Relaxed structures: SrCa2Cu2

One point defect at a time was put into SrCa2Cu2: Ca vacancy (3-fold site); Cu-on-Ca antisite (3-fold site). The perfect cell has 30 atoms. Its lattice was held, and the atoms relaxed.

SrCa2Cu2 (Cc), relaxed in r2SCAN:
{"group": "Cc", "cell": {"a": 4.23, "b": 22.598, "c": 6.239, "beta": 90.0}, "sites": [["Ca", "4a", 0.4999, 0.0588, 0.4965], ["Ca", "4a", 0.4999, 0.2285, 0.7248], ["Cu", "4a", 0.0001, 0.1554, 0.4716], ["Cu", "4a", 0.5, 0.1748, 0.2825], ["Sr", "4a", 0.0001, 0.103, 0.0005]]}

SrCa2Cu2 (Cc), relaxed in PBEsol:
{"group": "Cc", "cell": {"a": 4.185, "b": 22.225, "c": 6.105, "beta": 90.0}, "sites": [["Ca", "4a", 0.4999, 0.0586, 0.4958], ["Ca", "4a", 0.5, 0.2276, 0.7295], ["Cu", "4a", 0.0001, 0.1549, 0.4748], ["Cu", "4a", 0.5, 0.1753, 0.2763], ["Sr", "4a", 0.0001, 0.1025, 0.9995]]}

A neutral Ca vacancy (3-fold site) in SrCa2Cu2 (Cc), 30-atom cell, relaxed in r2SCAN:
29
Lattice="4.2298 0 -6.2385 8.4595 0 6.2385 -6.3446 -11.2989 0" pbc="T T T"
Ca 0.01 -6.155 -4.857
Cu 2.116 -3.94 -4.532
Cu 4.185 -3.579 -3.249
Sr -2.132 -8.98 -3.11
Sr 2.131 -8.989 -3.111
Ca 2.023 -1.354 -3.133
Ca 2.098 -5.152 -1.737
Ca 6.326 -5.191 -1.676
Cu 0.005 -7.364 -1.38
Cu 4.222 -7.353 -1.359
Cu -2.109 -7.79 -0.186
Cu 2.112 -7.794 -0.187
Cu 6.338 -7.79 -0.164
Sr 8.416 -2.321 -0.131
Ca 4.225 -9.972 -0.009
Ca -4.239 -9.931 -0.04
Ca 0.011 -9.928 0.021
Sr 4.201 -2.284 0.031
Sr 0.062 -2.268 0.151
Ca 0.022 -6.118 1.408
Ca 4.2 -6.119 1.41
Cu 6.345 -3.942 1.677
Cu 2.117 -3.916 1.897
Cu 4.282 -3.574 2.94
Cu 8.458 -3.533 2.858
Sr 2.113 -8.982 3.135
Ca 6.442 -1.355 3.086
Ca 6.38 -5.144 4.513
Cu 4.233 -7.339 4.86

A neutral Ca vacancy (3-fold site) in SrCa2Cu2 (Cc), 30-atom cell, relaxed in PBEsol:
29
Lattice="4.185 0 -6.105 8.3704 0 6.1053 -6.2777 -11.1126 -0.0001" pbc="T T T"
Ca 0.006 -6.068 -4.716
Cu 2.093 -3.882 -4.465
Cu 4.15 -3.495 -3.167
Sr 2.11 -8.854 -3.053
Ca 2.009 -1.322 -3.076
Sr -2.112 -8.85 -3.046
Ca 2.081 -5.048 -1.664
Ca 6.264 -5.083 -1.623
Cu 0.003 -7.231 -1.387
Cu 4.18 -7.221 -1.369
Cu -2.087 -7.678 -0.158
Cu 2.09 -7.678 -0.166
Cu 6.272 -7.672 -0.141
Sr 8.326 -2.272 -0.123
Ca -4.197 -9.781 -0.032
Ca 0.012 -9.781 0.001
Ca 4.183 -9.811 -0.016
Sr 4.166 -2.238 0.014
Sr 0.057 -2.232 0.12
Ca 0.018 -6.036 1.404
Ca 4.162 -6.036 1.406
Cu 6.277 -3.886 1.622
Cu 2.095 -3.861 1.797
Cu 8.37 -3.459 2.837
Cu 4.225 -3.489 2.892
Ca 6.366 -1.324 3.02
Sr 2.093 -8.839 3.059
Ca 6.303 -5.044 4.448
Cu 4.188 -7.213 4.729

A neutral Cu-on-Ca antisite (3-fold site) in SrCa2Cu2 (Cc), 30-atom cell, relaxed in r2SCAN:
30
Lattice="4.2298 0 -6.2385 8.4595 0 6.2385 -6.3446 -11.2989 0" pbc="T T T"
Ca 0.004 -6.121 -4.848
Cu 2.139 -3.899 -4.483
Cu 4.243 -3.477 -3.249
Sr -2.122 -8.995 -3.112
Sr 2.13 -8.997 -3.137
Ca 2.042 -1.31 -3.129
Cu 6.327 -2.26 -2.823
Ca 2.099 -5.112 -1.706
Ca 6.333 -5.126 -1.73
Cu 0.003 -7.355 -1.396
Cu 4.225 -7.317 -1.388
Cu -2.106 -7.782 -0.198
Cu 2.113 -7.777 -0.214
Cu 6.343 -7.746 -0.194
Sr 8.371 -2.281 -0.119
Ca 0.027 -9.956 -0.044
Ca -4.25 -9.895 -0.047
Ca 4.237 -9.924 -0.023
Sr 4.264 -2.225 -0.028
Sr 0.084 -2.205 0.176
Ca -0.011 -6.111 1.396
Ca 4.24 -6.104 1.395
Cu 2.124 -3.968 1.707
Cu 6.309 -3.904 1.762
Cu 4.201 -3.451 2.947
Cu 8.455 -3.493 2.873
Sr 2.111 -8.951 3.104
Ca 6.394 -1.319 3.127
Ca 6.373 -5.114 4.516
Cu 4.238 -7.307 4.846

A neutral Cu-on-Ca antisite (3-fold site) in SrCa2Cu2 (Cc), 30-atom cell, relaxed in PBEsol:
30
Lattice="4.185 0 -6.105 8.3704 0 6.1053 -6.2777 -11.1126 -0.0001" pbc="T T T"
Ca 0.004 -6.039 -4.713
Cu 2.114 -3.847 -4.425
Cu 4.195 -3.405 -3.167
Sr -2.1 -8.864 -3.053
Sr 2.108 -8.87 -3.079
Ca 2.033 -1.284 -3.069
Cu 6.26 -2.146 -2.786
Ca 6.268 -5.014 -1.66
Ca 2.081 -5.015 -1.645
Cu 0.002 -7.224 -1.403
Cu 4.181 -7.189 -1.393
Cu -2.084 -7.673 -0.174
Cu 2.089 -7.664 -0.191
Cu 6.276 -7.633 -0.168
Ca 0.023 -9.812 -0.066
Sr 8.286 -2.23 -0.112
Ca 4.194 -9.767 -0.028
Ca -4.206 -9.749 -0.042
Sr 4.212 -2.176 -0.022
Sr 0.08 -2.171 0.147
Ca -0.008 -6.03 1.392
Ca 4.191 -6.023 1.395
Cu 2.101 -3.902 1.65
Cu 6.247 -3.853 1.691
Cu 8.368 -3.422 2.847
Cu 4.161 -3.38 2.9
Sr 2.089 -8.814 3.03
Ca 6.325 -1.292 3.056
Ca 6.298 -5.014 4.451
Cu 4.192 -7.184 4.712
